Computed properties of In2AlNSb2 (F222)

This crystal was derived from In2AlPSb2 (F222; itself made from InSb by substitution) by replacing P by N.

Method
The geometry is from PBEsol (VASP, 520 eV cutoff) under symmetry constraints. Single-point runs followed with the hybrid HSE06 (VASP). Values from the machine-learned potential PET-OMAD-S follow a separate relaxation.

Computing times, on virtual CPUs of a shared Intel Xeon server
Method | k-points | One run
PBEsol (VASP) | 13×13×13 | 3 min on 4 CPUs
r2SCAN (VASP) | 13×13×13 | 4.1 min on 8 CPUs
OFR2 (VASP) | 13×13×13 | 3.7 min on 8 CPUs
HSE06 (VASP) | 10×10×10 | 83 min on 16 CPUs
PET-OMAD-S | n/a | under 1 s on 1 CPU
One run is the wall time to compute the 6-atom cell from scratch, at fixed geometry with those k-points, plus any analysis of its bands, orbitals and charges, which differs between methods. HSE06 (VASP) takes its exact exchange from every second k-point along each axis.

A machine-learned potential finds that this structure, once disturbed, distorts and gains at least 109 meV per atom. HSE06 tends to make a metal's bands too wide and its moments too large, so a GGA is often nearer to measurement. The density of states is a broadened average over interpolated bands, and can be 20% or more from the value at the Fermi level itself.

Structure
{"space_group": "F222 (No. 22)", "abc_angstrom": [3.351, 6.794, 22.417], "angles": [90, 90, 90], "sites": [["Al", "4d", 0.25, 0.25, 0.75], ["N", "4b", 0, 0, 0.5], ["In", "8h", 0.25, 0.25, 0.0583], ["Sb", "8g", 0, 0, 0.1637]]}

Properties
Method | Formation energy (eV/atom) | Volume per atom (Å³) | Density of states at E_F (states/eV per atom)
PBEsol | 0.296 | 21.27 | 0.45
HSE06 | n/a | n/a | 0.34
PET-OMAD-S | 0.301 | 21.33 | n/a

It has no band gap in PBEsol. It has none in HSE06 either.

Stability
At 0 K, PET-OMAD-S finds it unstable, with imaginary vibration at the zone centre (down to 44i cm⁻¹). In PBEsol it is unstable against its elements.